Relaxed structures: Al5BN4P2

One point defect at a time was put into Al5BN4P2: Al vacancy (site 3 of 5); Al-on-P antisite (3-fold site); B interstitial. The perfect cell has 36 atoms. Its lattice was held, and the atoms relaxed.

Al5BN4P2 (P3m1), relaxed in LDA (VASP):
{"group": "P3m1", "cell": {"a": 3.175, "c": 16.194}, "sites": [["Al", "1a", 0, 0, 0.1611], ["Al", "1a", 0, 0, 0.463], ["Al", "1b", "1/3", "2/3", 0.0097], ["Al", "1b", "1/3", "2/3", 0.3121], ["Al", "1b", "1/3", "2/3", 0.6872], ["B", "1a", 0, 0, 0.8781], ["N", "1a", 0, 0, 0.2778], ["N", "1a", 0, 0, 0.9759], ["N", "1b", "1/3", "2/3", 0.1266], ["N", "1b", "1/3", "2/3", 0.4288], ["P", "1a", 0, 0, 0.608], ["P", "1b", "1/3", "2/3", 0.8317]]}

A neutral Al vacancy (site 3 of 5) in Al5BN4P2 (P3m1), 36-atom cell, relaxed in LDA (VASP):
{"group": "P31m", "cell": {"a": 5.5, "c": 16.194}, "sites": [["Al", "1a", 0, 0, 0.8373], ["Al", "2b", "1/3", "2/3", 0.5271], ["Al", "2b", "1/3", "2/3", 0.8352], ["Al", "3c", 0, 0.6658, 0.988], ["Al", "3c", 0, 0.6721, 0.6845], ["Al", "3c", 0, 0.7236, 0.3129], ["B", "1a", 0, 0, 0.1184], ["B", "2b", "1/3", "2/3", 0.1199], ["N", "1a", 0, 0, 0.0199], ["N", "1a", 0, 0, 0.7206], ["N", "2b", "1/3", "2/3", 0.0213], ["N", "2b", "1/3", "2/3", 0.7164], ["N", "3c", 0, 0.6653, 0.8698], ["N", "3c", 0, 0.6907, 0.5656], ["P", "1a", 0, 0, 0.5196], ["P", "2b", "1/3", "2/3", 0.3835], ["P", "3c", 0, 0.6664, 0.166]]}

A neutral Al-on-P antisite (3-fold site) in Al5BN4P2 (P3m1), 36-atom cell, relaxed in LDA (VASP):
{"group": "P31m", "cell": {"a": 5.5, "c": 16.194}, "sites": [["Al", "1a", 0, 0, 0.1752], ["Al", "1a", 0, 0, 0.3266], ["Al", "1a", 0, 0, 0.6886], ["Al", "1a", 0, 0, 0.9928], ["Al", "2b", "1/3", "2/3", 0.3085], ["Al", "2b", "1/3", "2/3", 0.6908], ["Al", "2b", "1/3", "2/3", 0.9871], ["Al", "3c", 0, 0.331, 0.8392], ["Al", "3c", 0, 0.3365, 0.5408], ["B", "3c", 0, 0.3466, 0.117], ["N", "1a", 0, 0, 0.5708], ["N", "1a", 0, 0, 0.8738], ["N", "2b", "1/3", "2/3", 0.574], ["N", "2b", "1/3", "2/3", 0.8705], ["N", "3c", 0, 0.3317, 0.7222], ["N", "3c", 0, 0.3377, 0.0199], ["P", "2b", "1/3", "2/3", 0.1634], ["P", "3c", 0, 0.3543, 0.3954]]}

A neutral B interstitial in Al5BN4P2 (P3m1), 36-atom cell, relaxed in LDA (VASP):
{"group": "P31m", "cell": {"a": 5.5, "c": 16.194}, "sites": [["Al", "3c", 0, 0.3325, 0.6932], ["Al", "3c", 0, 0.3334, 0.9914], ["Al", "3c", 0, 0.3486, 0.3099], ["Al", "3c", 0, 0.6629, 0.5445], ["Al", "3c", 0, 0.6665, 0.8421], ["B", "1a", 0, 0, 0.3705], ["B", "3c", 0, 0.6665, 0.1212], ["N", "3c", 0, 0.3306, 0.5771], ["N", "3c", 0, 0.3332, 0.8751], ["N", "3c", 0, 0.6661, 0.726], ["N", "3c", 0, 0.6668, 0.0237], ["P", "3c", 0, 0.3343, 0.1669], ["P", "3c", 0, 0.6633, 0.4002]]}
